Computed properties of CaZr5N6 (C2/m)

The starting structure is a calculated one from the Alexandria database (agm006129435).

How was it computed?
Our DFT code relaxed the cell in r2SCAN, with our DFT code's soft PAW datasets, plane waves to 500 eV, Gaussian smearing of 0.1 eV. That geometry also served for the hybrid HISS (our DFT code). A copy was also relaxed with PBEsol (our DFT code) and the machine-learned potential PET-MAD-S 1.6.

Computing times, on virtual CPUs of a shared AMD EPYC server
Method | k-points | One run
r2SCAN (our DFT code) | 7×7×6 | 83 s on 1 CPU
r2SCAN (VASP) | 7×7×6 | not given
PBEsol (our DFT code) | 7×7×6 | 50 s on 1 CPU
r2SCAN+SOC (our DFT code) | 7×7×6 | 1.9 min on 2 CPUs
HSE06 (our DFT code) | 7×7×6 | 63 s on 6 CPUs
HISS (our DFT code) | 7×7×6 | 61 s on 6 CPUs
PET-MAD-S 1.6 | n/a | under 1 s on 1 CPU
One run is the wall time to compute the 12-atom cell from scratch, at fixed geometry with those k-points, plus any analysis of its bands, orbitals and charges, which differs between methods.

HISS tends to make a metal's bands too wide and its moments too large, so a GGA is often nearer to measurement. HISS is a doubly range-separated hybrid on PBE, with exact exchange only at middle range. The density of states is a broadened average over interpolated bands, and can be 20% or more from the value at the Fermi level itself.

What does the calculation predict?
Property | r2SCAN | PBEsol | PET-MAD-S 1.6 | HISS
Formation energy (eV/atom) | −1.887 | −1.849 | −1.913 | n/a
Volume per atom (Å³) | 12.31 | 12.04 | 12.37 | n/a
Bulk modulus (GPa) | n/a | 241 | 205 | n/a
Density of states within 0.4 eV of E_F (states/eV per atom) | 0.26 | 0.27 | n/a | 0.22
Shear modulus (GPa) | n/a | 166 | 141 | n/a
Debye temperature from elasticity (K) | n/a | 717 | 664 | n/a

It has no band gap in r2SCAN, and the states at the Fermi level are mainly Zr d. It has none in HSE06 or HISS either.

What is known of its stability?
At 0 K, PBEsol finds no imaginary vibration at the zone centre.

Where are the atoms?
The crystal is monoclinic (C2/m). Its primitive cell in extended XYZ format, in Å:
12
Lattice="2.8283 -4.8939 -0.0002 2.8283 4.8939 -0.0002 -1.8884 0 5.3367" pbc="T T T"
N 0.048 0 3.986
N 3.721 0 1.35
N 2.8 -1.675 3.954
N 0.969 1.675 1.382
N 0.969 -1.675 1.382
N 2.8 1.675 3.954
Ca 0 0 0
Zr 1.884 0 2.668
Zr 2.828 -1.621 0
Zr 2.828 1.621 0
Zr 1.884 -3.292 2.668
Zr 1.884 3.292 2.668